Relaxed structures: K2Ag2GeS4

Films of K2Ag2GeS4 with (001) faces were cut to different thicknesses. Each has the bulk's composition, and bare surfaces. The in-plane lattice was held at the bulk's, and all atoms relaxed.

K2Ag2GeS4 (Fddd), relaxed in HSE06:
{"group": "Fddd", "origin": 2, "cell": {"a": 6.408, "b": 13.61, "c": 21.254}, "sites": [["Ag", "16g", 0.125, 0.125, 0.5517], ["Ge", "8a", 0.125, 0.125, 0.125], ["K", "16g", 0.125, 0.125, 0.3122], ["S", "32h", 0.0666, 0.2754, 0.435]]}

K2Ag2GeS4 (Fddd), relaxed in PBEsol:
{"group": "Fddd", "origin": 2, "cell": {"a": 6.3, "b": 13.226, "c": 20.698}, "sites": [["Ag", "16g", 0.125, 0.125, 0.5499], ["Ge", "8a", 0.125, 0.125, 0.125], ["K", "16g", 0.125, 0.125, 0.3126], ["S", "32h", 0.0699, 0.2714, 0.4372]]}

The (001) surface of K2Ag2GeS4 (Fddd), 5.2 Å film, relaxed in HSE06:
9
Lattice="6.4058 0 0 -3.2029 6.8063 0 0 0 16.1077" pbc="T T F"
Ag 4.004 1.702 6.592
S 2.042 0.338 6.794
S -0.441 3.065 6.794
K 2.402 5.105 6.789
Ge 0.801 1.702 8.054
S 5.965 0.338 9.314
S 2.042 3.065 9.314
K -0.801 5.105 9.319
Ag 4.004 1.702 9.515

The (001) surface of K2Ag2GeS4 (Fddd), 5.2 Å film, relaxed in PBEsol:
9
Lattice="6.3004 0 0 -3.1502 6.613 0 0 0 16.1077" pbc="T T F"
Ag 3.938 1.653 6.64
S 2.026 0.285 6.782
S -0.451 3.022 6.782
K 2.363 4.96 6.757
Ge 0.788 1.653 8.054
S 5.849 0.285 9.326
S 2.026 3.022 9.326
K -0.788 4.96 9.35
Ag 3.938 1.653 9.468

The (001) surface of K2Ag2GeS4 (Fddd), 5.2 Å film, relaxed in r2SCAN:
9
Lattice="6.3783 0 0 -3.1892 6.6885 0 0 0 16.1077" pbc="T T F"
Ag 3.986 1.672 6.626
K 2.392 5.016 6.746
S 2.036 0.306 6.788
S -0.441 3.039 6.788
Ge 0.797 1.672 8.054
S 5.937 0.306 9.32
S 2.036 3.039 9.32
K -0.797 5.016 9.362
Ag 3.986 1.672 9.482

The (001) surface of K2Ag2GeS4 (Fddd), 10.4 Å film, relaxed in HSE06:
18
Lattice="6.4058 0 0 -3.2029 6.8063 0 0 0 21.2831" pbc="T T F"
Ag 4.004 1.702 6.646
S 2.045 0.339 6.736
S -0.443 3.064 6.736
K 2.402 5.105 6.74
Ge 0.801 1.702 7.971
S 5.976 0.343 9.263
S 2.032 3.06 9.263
K -0.801 5.105 9.328
Ag 4.004 1.702 9.68
Ag 2.402 5.105 11.603
K 0.801 1.702 11.955
S 4.374 3.746 12.021
S 0.43 6.464 12.021
Ge -0.801 5.105 13.312
K 4.004 1.702 14.543
S 0.443 3.742 14.547
S -2.045 6.467 14.547
Ag 2.402 5.105 14.638

The (001) surface of K2Ag2GeS4 (Fddd), 10.4 Å film, relaxed in PBEsol:
18
Lattice="6.3004 0 0 -3.1502 6.613 0 0 0 21.2831" pbc="T T F"
S 2.029 0.287 6.795
S -0.454 3.019 6.795
K 2.363 4.96 6.754
Ag 3.938 1.653 6.864
Ge 0.788 1.653 8.04
S 5.847 0.276 9.335
S 2.029 3.03 9.335
K -0.788 4.96 9.346
Ag 3.938 1.653 9.824
Ag 2.363 4.96 11.459
K 0.788 1.653 11.937
S 4.272 3.583 11.949
S 0.453 6.337 11.949
Ge -0.788 4.96 13.243
Ag 2.363 4.96 14.419
K 3.938 1.653 14.529
S 0.454 3.594 14.488
S -2.029 6.326 14.488

The (001) surface of K2Ag2GeS4 (Fddd), 10.4 Å film, relaxed in r2SCAN:
18
Lattice="6.3783 0 0 -3.1892 6.6885 0 0 0 21.2831" pbc="T T F"
K 2.392 5.016 6.705
S 2.039 0.309 6.752
Ag 3.986 1.672 6.755
S -0.444 3.035 6.752
Ge 0.797 1.672 7.992
S 5.946 0.302 9.285
S 2.027 3.042 9.285
K -0.797 5.016 9.333
Ag 3.986 1.672 9.732
Ag 2.392 5.016 11.551
K 0.797 1.672 11.95
S 4.352 3.646 11.998
S 0.432 6.387 11.998
Ge -0.797 5.016 13.291
S 0.444 3.653 14.531
Ag 2.392 5.016 14.528
S -2.039 6.379 14.531
K 3.986 1.672 14.578

The (001) surface of K2Ag2GeS4 (Fddd), 15.5 Å film, relaxed in HSE06:
27
Lattice="6.4058 0 0 -3.2029 6.8063 0 0 0 26.4586" pbc="T T F"
Ag 4.004 1.702 6.557
S 2.045 0.339 6.661
S -0.444 3.064 6.661
K 2.402 5.105 6.675
Ge 0.801 1.702 7.897
S 5.98 0.346 9.193
S 2.028 3.057 9.193
K -0.801 5.105 9.258
Ag 4.004 1.702 9.579
Ag 2.402 5.105 11.659
K 0.801 1.702 11.889
S 4.374 3.746 11.959
S 0.43 6.463 11.959
Ge -0.801 5.105 13.229
S 0.43 3.746 14.499
S -2.031 6.463 14.499
K 4.004 1.702 14.569
Ag 2.402 5.105 14.799
Ag 0.801 1.702 16.88
K -0.801 5.105 17.2
S 5.231 0.346 17.265
S 2.777 3.057 17.265
Ge 4.004 1.702 18.561
S 2.759 0.339 19.797
S -1.158 3.064 19.797
K 2.402 5.105 19.784
Ag 0.801 1.702 19.901

The (001) surface of K2Ag2GeS4 (Fddd), 15.5 Å film, relaxed in PBEsol:
27
Lattice="6.3004 0 0 -3.1502 6.613 0 0 0 26.4586" pbc="T T F"
S 2.028 0.288 6.791
Ag 3.938 1.653 6.84
S -0.453 3.019 6.791
K 2.363 4.96 6.762
Ge 0.788 1.653 8.04
S 5.855 0.281 9.34
S 2.021 3.026 9.34
K -0.788 4.96 9.344
Ag 3.938 1.653 9.787
Ag 2.363 4.96 11.655
K 0.788 1.653 11.932
S 4.279 3.584 11.947
S 0.446 6.336 11.947
Ge -0.788 4.96 13.229
K 3.938 1.653 14.526
S 0.446 3.584 14.511
S -2.021 6.336 14.511
Ag 2.363 4.96 14.803
Ag 0.788 1.653 16.672
S 5.171 0.281 17.119
S 2.705 3.026 17.119
K -0.788 4.96 17.115
Ge 3.938 1.653 18.419
Ag 0.788 1.653 19.619
S 2.697 0.288 19.667
S -1.122 3.019 19.667
K 2.363 4.96 19.696

The (001) surface of K2Ag2GeS4 (Fddd), 15.5 Å film, relaxed in r2SCAN:
27
Lattice="6.3783 0 0 -3.1892 6.6885 0 0 0 26.4586" pbc="T T F"
S 2.038 0.309 6.701
Ag 3.986 1.672 6.688
S -0.444 3.035 6.701
K 2.392 5.016 6.664
Ge 0.797 1.672 7.944
S 5.951 0.305 9.241
S 2.022 3.039 9.241
K -0.797 5.016 9.284
Ag 3.986 1.672 9.652
Ag 2.392 5.016 11.667
K 0.797 1.672 11.902
S 4.354 3.649 11.954
S 0.43 6.384 11.954
Ge -0.797 5.016 13.229
S 0.43 3.649 14.505
S -2.024 6.384 14.505
K 3.986 1.672 14.557
Ag 2.392 5.016 14.792
Ag 0.797 1.672 16.807
S 5.211 0.305 17.217
S 2.762 3.039 17.217
K -0.797 5.016 17.175
Ge 3.986 1.672 18.514
S 2.746 0.309 19.758
Ag 0.797 1.672 19.77
S -1.151 3.035 19.758
K 2.392 5.016 19.794

The (001) surface of K2Ag2GeS4 (Fddd), 20.7 Å film, relaxed in HSE06:
36
Lattice="6.4058 0 0 -3.2029 6.8063 0 0 0 31.634" pbc="T T F"
Ag 4.004 1.702 6.504
S 2.045 0.339 6.605
S -0.443 3.064 6.605
K 2.402 5.105 6.619
Ge 0.801 1.702 7.842
S 5.979 0.345 9.136
S 2.028 3.058 9.136
K -0.801 5.105 9.195
Ag 4.004 1.702 9.53
Ag 2.402 5.105 11.573
K 0.801 1.702 11.833
S 4.374 3.746 11.891
S 0.431 6.464 11.891
Ge -0.801 5.105 13.16
S 0.427 3.75 14.433
S -2.029 6.46 14.433
K 4.004 1.702 14.502
Ag 2.402 5.105 14.703
Ag 0.801 1.702 16.931
K -0.801 5.105 17.132
S 5.232 0.346 17.201
S 2.776 3.057 17.201
Ge 4.004 1.702 18.474
S 2.772 0.343 19.743
S -1.171 3.06 19.743
K 2.402 5.105 19.801
Ag 0.801 1.702 20.061
Ag -0.801 5.105 22.104
K 4.004 1.702 22.439
S 1.175 3.749 22.498
S -2.776 6.461 22.498
Ge 2.402 5.105 23.792
K 0.801 1.702 25.015
S 3.646 3.743 25.029
S 1.158 6.467 25.029
Ag -0.801 5.105 25.13

The (001) surface of K2Ag2GeS4 (Fddd), 20.7 Å film, relaxed in PBEsol:
36
Lattice="6.3004 0 0 -3.1502 6.613 0 0 0 31.634" pbc="T T F"
S 2.028 0.288 6.791
Ag 3.938 1.653 6.841
S -0.453 3.018 6.791
K 2.363 4.96 6.761
Ge 0.788 1.653 8.04
S 5.855 0.281 9.34
S 2.021 3.026 9.34
K -0.788 4.96 9.342
Ag 3.938 1.653 9.789
Ag 2.363 4.96 11.635
K 0.788 1.653 11.936
S 4.279 3.584 11.944
S 0.446 6.336 11.944
Ge -0.788 4.96 13.227
K 3.938 1.653 14.527
S 0.44 3.589 14.512
S -2.016 6.33 14.512
Ag 2.363 4.96 14.762
Ag 0.788 1.653 16.872
S 5.166 0.283 17.122
S 2.71 3.024 17.122
K -0.788 4.96 17.107
Ge 3.938 1.653 18.407
S 2.704 0.277 19.69
S -1.129 3.029 19.69
K 2.363 4.96 19.698
Ag 0.788 1.653 19.999
Ag -0.788 4.96 21.845
K 3.938 1.653 22.292
S 1.129 3.587 22.294
S -2.704 6.332 22.294
Ge 2.363 4.96 23.594
S 3.603 3.595 24.843
Ag -0.788 4.96 24.793
S 1.122 6.325 24.843
K 0.788 1.653 24.873

The (001) surface of K2Ag2GeS4 (Fddd), 20.7 Å film, relaxed in r2SCAN:
36
Lattice="6.3783 0 0 -3.1892 6.6885 0 0 0 31.634" pbc="T T F"
K 2.392 5.016 6.624
S 2.038 0.31 6.661
Ag 3.986 1.672 6.65
S -0.444 3.034 6.661
Ge 0.797 1.672 7.905
S 5.951 0.305 9.201
S 2.022 3.039 9.201
K -0.797 5.016 9.24
Ag 3.986 1.672 9.615
Ag 2.392 5.016 11.606
K 0.797 1.672 11.863
S 4.354 3.649 11.906
S 0.43 6.384 11.906
Ge -0.797 5.016 13.183
K 3.986 1.672 14.509
S 0.426 3.653 14.461
S -2.021 6.38 14.461
Ag 2.392 5.016 14.713
Ag 0.797 1.672 16.921
K -0.797 5.016 17.125
S 5.21 0.309 17.173
S 2.763 3.036 17.173
Ge 3.986 1.672 18.451
S 2.76 0.305 19.728
S -1.165 3.04 19.728
K 2.392 5.016 19.771
Ag 0.797 1.672 20.028
Ag -0.797 5.016 22.019
K 3.986 1.672 22.394
S 1.167 3.649 22.433
S -2.762 6.383 22.433
Ge 2.392 5.016 23.729
K 0.797 1.672 25.01
S 3.633 3.654 24.973
Ag -0.797 5.016 24.984
S 1.151 6.379 24.973
